Relaxed structures: Mo8P5

In Mo8P5, one P atom in 10 (site 3 of 5) was replaced by C, As or Sb. All runs used one cell of 26 atoms, in which the atoms and the lattice relaxed.

Mo8P5 (Pm), relaxed in r2SCAN:
{"group": "Pm", "cell": {"a": 6.54, "b": 3.203, "c": 9.412, "beta": 109.48}, "sites": [["Mo", "1a", 0.0026, 0, 0.9982], ["Mo", "1a", 0.4341, 0, 0.9392], ["Mo", "1a", 0.5576, 0, 0.4666], ["Mo", "1a", 0.7882, 0, 0.2436], ["Mo", "1a", 0.9943, 0, 0.6765], ["Mo", "1b", 0.1849, 0.5, 0.4653], ["Mo", "1b", 0.3957, 0.5, 0.1954], ["Mo", "1b", 0.6633, 0.5, 0.7487], ["P", "1a", 0.1689, 0, 0.2651], ["P", "1a", 0.3688, 0, 0.6718], ["P", "1b", 0.1394, 0.5, 0.8709], ["P", "1b", 0.7296, 0.5, 0.0385], ["P", "1b", 0.8157, 0.5, 0.4584]]}

Mo8P5 (Pm), relaxed in PBEsol:
{"group": "Pm", "cell": {"a": 6.516, "b": 3.172, "c": 9.358, "beta": 109.4}, "sites": [["Mo", "1a", 0.183, 0, 0.4652], ["Mo", "1a", 0.3963, 0, 0.195], ["Mo", "1a", 0.6647, 0, 0.7504], ["Mo", "1b", 0.0032, 0.5, 0.9973], ["Mo", "1b", 0.4357, 0.5, 0.9407], ["Mo", "1b", 0.5545, 0.5, 0.4671], ["Mo", "1b", 0.7886, 0.5, 0.2443], ["Mo", "1b", 0.9933, 0.5, 0.675], ["P", "1a", 0.1418, 0, 0.8696], ["P", "1a", 0.7327, 0, 0.0387], ["P", "1a", 0.8133, 0, 0.458], ["P", "1b", 0.1679, 0.5, 0.2645], ["P", "1b", 0.3681, 0.5, 0.6723]]}

C substituting for P (site 3 of 5) in Mo8P5 (Pm), 1 in 10, relaxed in r2SCAN:
26
Lattice="0 -6.4421 0 6.4362 0 -0.0066 -3.1119 3.2211 8.7888" pbc="T T T"
P 4.569 -4.832 0.32
P 4.526 -1.611 0.479
Mo 1.928 -4.832 1.639
Mo 1.984 -1.611 1.776
Mo 4.306 -3.353 2.196
Mo 4.306 0.132 2.196
P 0.281 -3.219 2.35
P 0.281 -0.002 2.35
C 3.936 -4.832 4.04
P 3.72 -1.611 3.979
Mo -0.322 -4.832 4.095
Mo 2.228 -3.487 4.091
Mo -0.262 -1.611 4.093
Mo 2.228 0.266 4.091
P 0.304 -3.217 5.876
Mo 4.281 -3.246 5.872
P 0.304 -0.004 5.876
Mo 4.281 0.025 5.872
Mo 1.956 -1.611 6.566
Mo 1.94 1.611 6.613
P -1.844 -1.611 7.616
P -1.834 1.611 7.612
Mo -0.136 -3.235 8.256
Mo -0.136 0.014 8.256
Mo 3.301 0.017 8.754
Mo 3.301 3.204 8.754

C substituting for P (site 3 of 5) in Mo8P5 (Pm), 1 in 10, relaxed in PBEsol:
26
Lattice="0 -6.3793 0 6.4138 0 0.0048 -3.0856 3.1897 8.7368" pbc="T T T"
P 4.574 -4.784 0.339
P 4.532 -1.595 0.483
Mo 1.928 -4.784 1.636
Mo 1.982 -1.595 1.76
Mo 4.294 -3.313 2.206
Mo 4.294 0.123 2.206
P 0.28 -3.187 2.332
P 0.28 -0.003 2.332
C 3.901 -4.784 4.028
P 3.697 -1.595 3.967
Mo -0.33 -4.784 4.068
Mo 2.201 -3.444 4.08
Mo -0.266 -1.595 4.069
Mo 2.201 0.255 4.08
P 0.31 -3.189 5.848
Mo 4.276 -3.235 5.831
P 0.31 -0.001 5.848
Mo 4.276 0.046 5.831
Mo 1.968 -1.595 6.54
Mo 1.949 1.595 6.604
P -1.807 -1.595 7.539
P -1.786 1.595 7.57
Mo -0.111 -3.193 8.222
Mo -0.111 0.003 8.222
Mo 3.318 -3.201 8.706
Mo 3.318 0.012 8.706

As substituting for P (site 3 of 5) in Mo8P5 (Pm), 1 in 10, relaxed in r2SCAN:
26
Lattice="0 -6.459 0 6.5592 0 0.0005 -3.1614 3.2295 8.8643" pbc="T T T"
P 4.679 -1.615 0.293
P 4.654 -4.844 0.351
Mo 1.965 -1.615 1.708
Mo 1.99 -4.844 1.752
Mo 4.406 -3.166 2.126
Mo 4.406 -0.064 2.126
P 0.271 -3.231 2.35
P 0.271 0.002 2.35
As 3.867 -4.844 4.046
Mo -0.195 -4.844 4.131
Mo 2.153 -3.107 4.134
Mo -0.247 -1.615 4.135
P 3.939 -1.615 4.073
Mo 2.153 -0.123 4.134
P 0.295 -3.24 5.962
Mo 4.38 -3.194 6.019
P 0.295 0.011 5.962
Mo 4.38 -0.035 6.019
Mo 1.972 -1.615 6.64
Mo 1.982 1.615 6.649
P -1.827 -1.615 7.75
P -1.848 1.615 7.719
Mo -0.136 -3.232 8.329
Mo -0.136 0.003 8.329
Mo -3.135 -3.227 8.847
Mo -3.135 -0.003 8.847

As substituting for P (site 3 of 5) in Mo8P5 (Pm), 1 in 10, relaxed in PBEsol:
26
Lattice="0 -6.3923 0 6.537 0 0.0101 -3.1377 3.1962 8.8228" pbc="T T T"
P 4.681 -1.598 0.306
P 4.657 -4.794 0.356
Mo 1.985 -4.794 1.737
Mo 1.965 -1.598 1.705
Mo 4.394 -3.141 2.131
Mo 4.394 -0.055 2.131
P 0.269 -3.199 2.334
P 0.269 0.003 2.334
As 3.854 -4.794 4.038
Mo -0.202 -4.794 4.112
Mo 2.131 -3.09 4.128
Mo -0.257 -1.598 4.108
P 3.911 -1.598 4.057
Mo 2.131 -0.106 4.128
P 0.297 -3.201 5.941
P 0.297 0.005 5.941
Mo 4.374 -3.16 5.99
Mo 4.374 -0.036 5.99
Mo 1.984 -1.598 6.635
Mo 1.991 1.598 6.631
P -1.788 -1.598 7.708
P -1.812 1.598 7.671
Mo -0.114 -3.203 8.304
Mo -0.114 0.007 8.304
Mo -3.108 -3.194 8.798
Mo -3.108 -0.002 8.798

Sb substituting for P (site 3 of 5) in Mo8P5 (Pm), 1 in 10, relaxed in r2SCAN:
26
Lattice="0 -6.5952 0 6.5818 0 -0.0097 -3.1856 3.2976 8.8451" pbc="T T T"
P 4.714 -1.649 0.229
P 4.641 -4.946 0.362
Mo 2.003 -4.946 1.727
Mo 1.957 -1.649 1.676
Mo 4.438 -3.154 2.067
Mo 4.438 -0.144 2.067
P 0.278 -3.306 2.342
P 0.278 0.008 2.342
P 3.977 -1.649 4.041
Mo -0.108 -4.946 4.125
Sb 3.825 -4.946 4.052
Mo 2.098 -3.024 4.125
Mo -0.255 -1.649 4.119
Mo 2.098 -0.273 4.125
P 0.293 -3.296 5.946
P 0.293 -0.002 5.946
Mo 4.387 -3.133 6.036
Mo 4.387 -0.165 6.036
Mo 1.989 1.649 6.599
Mo 1.953 -1.649 6.682
P -1.896 1.649 7.616
P -1.814 -1.649 7.871
Mo -0.165 -3.361 8.303
Mo -0.165 0.064 8.303
Mo -3.154 0.052 8.822
Mo -3.154 3.245 8.822

Sb substituting for P (site 3 of 5) in Mo8P5 (Pm), 1 in 10, relaxed in PBEsol:
26
Lattice="0 -6.5337 0 6.5499 0 -0.0043 -3.163 3.2669 8.8037" pbc="T T T"
P 4.711 -1.633 0.24
P 4.635 -4.9 0.372
Mo 1.997 -4.9 1.713
Mo 1.952 -1.633 1.665
Mo 4.417 -3.131 2.07
Mo 4.417 -0.136 2.07
P 0.275 -3.276 2.328
P 0.275 0.009 2.328
Sb 3.802 -4.9 4.04
P 3.941 -1.633 4.023
Mo -0.117 -4.9 4.109
Mo 2.073 -3.005 4.115
Mo -0.269 -1.633 4.096
Mo 2.073 -0.262 4.115
P 0.29 -3.26 5.923
P 0.29 -0.006 5.923
Mo 4.373 -3.107 6.005
Mo 4.373 -0.16 6.005
Mo 1.991 1.633 6.569
Mo 1.957 -1.633 6.666
P -1.868 1.633 7.576
P -1.774 -1.633 7.823
Mo -0.143 -3.333 8.274
Mo -0.143 0.066 8.274
Mo -3.135 0.039 8.774
Mo -3.135 3.228 8.774
